Relaxed structures: Ga4PAsSb2

In Ga4PAsSb2, a fraction x of the Ga atoms was replaced by Al. Every composition used one cell of 8 atoms with 4 of these sites, and the atoms and the lattice relaxed.

Ga4PAsSb2 (Amm2), relaxed in LDA (VASP):
{"group": "Amm2", "cell": {"a": 4.088, "b": 8.173, "c": 11.576}, "sites": [["As", "2a", 0, 0, 0.8744], ["Ga", "2b", 0.5, 0, 0.4868], ["Ga", "2b", 0.5, 0, 0.9911], ["Ga", "4d", 0, 0.2441, 0.2611], ["P", "2a", 0, 0, 0.3753], ["Sb", "4e", 0.5, 0.2497, 0.625]]}

Ga4PAsSb2 (Amm2), relaxed in HSE03 (our DFT code):
{"group": "Amm2", "cell": {"a": 4.145, "b": 8.29, "c": 11.753}, "sites": [["As", "2a", 0, 0, 0.8744], ["Ga", "2b", 0.5, 0, 0.4876], ["Ga", "2b", 0.5, 0, 0.9911], ["Ga", "4d", 0, 0.244, 0.2607], ["P", "2a", 0, 0, 0.3754], ["Sb", "4e", 0.5, 0.2498, 0.125]]}

AlGa3PAsSb2 (Pm), relaxed in r2SCAN (our DFT code):
{"group": "Pm", "cell": {"a": 7.174, "b": 4.14, "c": 7.175, "beta": 109.56}, "sites": [["Al", "1a", 0.5061, 0, 0.9815], ["As", "1a", 0.8745, 0, 0.1266], ["Ga", "1a", 0.0159, 0, 0.4955], ["Ga", "1b", 0.4869, 0.5, 0.5115], ["Ga", "1b", 0.9921, 0.5, 0.0104], ["P", "1a", 0.3743, 0, 0.6236], ["Sb", "1b", 0.3753, 0.5, 0.1249], ["Sb", "1b", 0.8749, 0.5, 0.6261]]}

AlGa3PAsSb2 (Pm), relaxed in PBEsol (our DFT code):
{"group": "Pm", "cell": {"a": 7.151, "b": 4.129, "c": 7.154, "beta": 109.51}, "sites": [["Al", "1a", 0.5061, 0, 0.9804], ["As", "1a", 0.8748, 0, 0.1271], ["Ga", "1a", 0.0159, 0, 0.496], ["Ga", "1b", 0.4866, 0.5, 0.5115], ["Ga", "1b", 0.9922, 0.5, 0.011], ["P", "1a", 0.3739, 0, 0.6225], ["Sb", "1b", 0.3758, 0.5, 0.1247], ["Sb", "1b", 0.8747, 0.5, 0.6267]]}

AlGa3PAsSb2 (Pm), relaxed in LDA (VASP):
{"group": "Pm", "cell": {"a": 7.098, "b": 4.097, "c": 7.102, "beta": 109.52}, "sites": [["Al", "1a", 0.5064, 0, 0.9801], ["As", "1a", 0.8754, 0, 0.1274], ["Ga", "1a", 0.0157, 0, 0.4959], ["Ga", "1b", 0.4865, 0.5, 0.5115], ["Ga", "1b", 0.9923, 0.5, 0.0112], ["P", "1a", 0.3736, 0, 0.6218], ["Sb", "1b", 0.3755, 0.5, 0.1252], ["Sb", "1b", 0.8747, 0.5, 0.6268]]}

AlGa3PAsSb2 (Pm), relaxed in r2SCAN+D4 (our DFT code):
{"group": "Pm", "cell": {"a": 7.145, "b": 4.123, "c": 7.147, "beta": 109.55}, "sites": [["Al", "1a", 0.5062, 0, 0.9813], ["As", "1a", 0.8746, 0, 0.1267], ["Ga", "1a", 0.0159, 0, 0.4955], ["Ga", "1b", 0.4867, 0.5, 0.5115], ["Ga", "1b", 0.9921, 0.5, 0.0105], ["P", "1a", 0.3743, 0, 0.6234], ["Sb", "1b", 0.3754, 0.5, 0.1249], ["Sb", "1b", 0.8748, 0.5, 0.6262]]}

AlGa3PAsSb2 (Pm), relaxed in HSE03 (our DFT code):
{"group": "Pm", "cell": {"a": 7.194, "b": 4.147, "c": 7.195, "beta": 109.59}, "sites": [["Al", "1a", 0.5057, 0, 0.9817], ["As", "1a", 0.8742, 0, 0.1263], ["Ga", "1a", 0.016, 0, 0.4956], ["Ga", "1b", 0.4872, 0.5, 0.5117], ["Ga", "1b", 0.9919, 0.5, 0.01], ["P", "1a", 0.3747, 0, 0.6241], ["Sb", "1b", 0.3753, 0.5, 0.1248], ["Sb", "1b", 0.875, 0.5, 0.6259]]}

AlGa3PAsSb2 (Pm), relaxed in HSE06 (VASP):
{"group": "Pm", "cell": {"a": 7.18, "b": 4.138, "c": 7.181, "beta": 109.62}, "sites": [["Al", "1a", 0.506, 0, 0.9816], ["As", "1a", 0.8743, 0, 0.1263], ["Ga", "1a", 0.0159, 0, 0.4954], ["Ga", "1b", 0.4872, 0.5, 0.5118], ["Ga", "1b", 0.9919, 0.5, 0.0101], ["P", "1a", 0.3746, 0, 0.624], ["Sb", "1b", 0.3752, 0.5, 0.125], ["Sb", "1b", 0.875, 0.5, 0.6259]]}

Al2Ga2PAsSb2 (Amm2), relaxed in PBEsol (our DFT code):
{"group": "Amm2", "cell": {"a": 4.137, "b": 8.262, "c": 11.697}, "sites": [["Al", "2b", 0.5, 0, 0.4856], ["Al", "2b", 0.5, 0, 0.9906], ["As", "2a", 0, 0, 0.8751], ["Ga", "4d", 0, 0.2445, 0.2609], ["P", "2a", 0, 0, 0.3754], ["Sb", "4e", 0.5, 0.2492, 0.6257]]}

Al2Ga2PAsSb2 (Amm2), relaxed in LDA (VASP):
{"group": "Amm2", "cell": {"a": 4.111, "b": 8.205, "c": 11.624}, "sites": [["Al", "2b", 0.5, 0, 0.4853], ["Al", "2b", 0.5, 0, 0.9905], ["As", "2a", 0, 0, 0.8749], ["Ga", "4d", 0, 0.2446, 0.2609], ["P", "2a", 0, 0, 0.375], ["Sb", "4e", 0.5, 0.2492, 0.6262]]}

Al2Ga2PAsSb2 (Amm2), relaxed in r2SCAN+D4 (our DFT code):
{"group": "Amm2", "cell": {"a": 4.13, "b": 8.255, "c": 11.689}, "sites": [["Al", "2b", 0.5, 0, 0.4858], ["Al", "2b", 0.5, 0, 0.9905], ["As", "2a", 0, 0, 0.8753], ["Ga", "4d", 0, 0.2446, 0.2608], ["P", "2a", 0, 0, 0.3756], ["Sb", "4e", 0.5, 0.2494, 0.6256]]}

Al2Ga2PAsSb2 (Amm2), relaxed in HSE03 (our DFT code):
{"group": "Amm2", "cell": {"a": 4.149, "b": 8.302, "c": 11.759}, "sites": [["Al", "2b", 0.5, 0, 0.4861], ["Al", "2b", 0.5, 0, 0.9908], ["As", "2a", 0, 0, 0.8754], ["Ga", "4d", 0, 0.2445, 0.2607], ["P", "2a", 0, 0, 0.3758], ["Sb", "4e", 0.5, 0.2495, 0.6253]]}

Al2Ga2PAsSb2 (Amm2), relaxed in HSE06 (VASP):
{"group": "Amm2", "cell": {"a": 4.141, "b": 8.287, "c": 11.743}, "sites": [["Al", "2b", 0.5, 0, 0.486], ["Al", "2b", 0.5, 0, 0.9906], ["As", "2a", 0, 0, 0.8753], ["Ga", "4d", 0, 0.2446, 0.2608], ["P", "2a", 0, 0, 0.3758], ["Sb", "4e", 0.5, 0.2495, 0.6254]]}

Al3GaPAsSb2 (Amm2), relaxed in PBEsol (our DFT code):
{"group": "Amm2", "cell": {"a": 4.14, "b": 8.276, "c": 11.716}, "sites": [["Al", "2b", 0.5, 0, 0.9885], ["Al", "4d", 0, 0.2432, 0.2619], ["As", "2a", 0, 0, 0.8729], ["Ga", "2b", 0.5, 0, 0.4888], ["P", "2a", 0, 0, 0.3765], ["Sb", "4e", 0.5, 0.2489, 0.1248]]}

Al3GaPAsSb2 (Amm2), relaxed in LDA (VASP):
{"group": "Amm2", "cell": {"a": 4.116, "b": 8.231, "c": 11.653}, "sites": [["Al", "2b", 0.5, 0, 0.9883], ["Al", "4d", 0, 0.2433, 0.2621], ["As", "2a", 0, 0, 0.8729], ["Ga", "2b", 0.5, 0, 0.4888], ["P", "2a", 0, 0, 0.3768], ["Sb", "4e", 0.5, 0.2493, 0.1245]]}

Al3GaPAsSb2 (Amm2), relaxed in r2SCAN+D4 (our DFT code):
{"group": "Amm2", "cell": {"a": 4.135, "b": 8.264, "c": 11.711}, "sites": [["Al", "2b", 0.5, 0, 0.9887], ["Al", "4d", 0, 0.2438, 0.2618], ["As", "2a", 0, 0, 0.8733], ["Ga", "2b", 0.5, 0, 0.4888], ["P", "2a", 0, 0, 0.3759], ["Sb", "4e", 0.5, 0.2489, 0.1248]]}

Al3GaPAsSb2 (Amm2), relaxed in TM (VASP):
{"group": "Amm2", "cell": {"a": 4.132, "b": 8.241, "c": 11.679}, "sites": [["Al", "2b", 0.5, 0, 0.989], ["Al", "4d", 0, 0.2439, 0.2623], ["As", "2a", 0, 0, 0.8738], ["Ga", "2b", 0.5, 0, 0.4872], ["P", "2a", 0, 0, 0.3755], ["Sb", "4e", 0.5, 0.2499, 0.1249]]}

Al3GaPAsSb2 (Amm2), relaxed in HSE03 (our DFT code):
{"group": "Amm2", "cell": {"a": 4.153, "b": 8.301, "c": 11.768}, "sites": [["Al", "2b", 0.5, 0, 0.9891], ["Al", "4d", 0, 0.2436, 0.2616], ["As", "2a", 0, 0, 0.8734], ["Ga", "2b", 0.5, 0, 0.4887], ["P", "2a", 0, 0, 0.3756], ["Sb", "4e", 0.5, 0.2488, 0.125]]}

Al3GaPAsSb2 (Amm2), relaxed in HSE06 (VASP):
{"group": "Amm2", "cell": {"a": 4.146, "b": 8.287, "c": 11.753}, "sites": [["Al", "2b", 0.5, 0, 0.989], ["Al", "4d", 0, 0.2437, 0.2618], ["As", "2a", 0, 0, 0.8734], ["Ga", "2b", 0.5, 0, 0.4886], ["P", "2a", 0, 0, 0.3756], ["Sb", "4e", 0.5, 0.2489, 0.1249]]}

Al4PAsSb2 (Amm2), relaxed in LDA (VASP):
{"group": "Amm2", "cell": {"a": 4.125, "b": 8.246, "c": 11.677}, "sites": [["Al", "2b", 0.5, 0, 0.4861], ["Al", "2b", 0.5, 0, 0.99], ["Al", "4d", 0, 0.2443, 0.2619], ["As", "2a", 0, 0, 0.8743], ["P", "2a", 0, 0, 0.3756], ["Sb", "4e", 0.5, 0.2495, 0.6251]]}

Al4PAsSb2 (Amm2), relaxed in r2SCAN+D4 (our DFT code):
{"group": "Amm2", "cell": {"a": 4.139, "b": 8.274, "c": 11.726}, "sites": [["Al", "2b", 0.5, 0, 0.4864], ["Al", "2b", 0.5, 0, 0.9902], ["Al", "4d", 0, 0.2445, 0.2617], ["As", "2a", 0, 0, 0.8744], ["P", "2a", 0, 0, 0.3755], ["Sb", "4e", 0.5, 0.2496, 0.6251]]}

Al4PAsSb2 (Amm2), relaxed in TM (VASP):
{"group": "Amm2", "cell": {"a": 4.131, "b": 8.259, "c": 11.707}, "sites": [["Al", "2b", 0.5, 0, 0.4858], ["Al", "2b", 0.5, 0, 0.9897], ["Al", "4d", 0, 0.2439, 0.2622], ["As", "2a", 0, 0, 0.874], ["P", "2a", 0, 0, 0.3758], ["Sb", "4e", 0.5, 0.2495, 0.6251]]}

Al4PAsSb2 (Amm2), relaxed in HSE03 (our DFT code):
{"group": "Amm2", "cell": {"a": 4.152, "b": 8.305, "c": 11.772}, "sites": [["Al", "2b", 0.5, 0, 0.4865], ["Al", "2b", 0.5, 0, 0.9905], ["Al", "4d", 0, 0.2443, 0.2616], ["As", "2a", 0, 0, 0.8743], ["P", "2a", 0, 0, 0.3755], ["Sb", "4e", 0.5, 0.2496, 0.625]]}
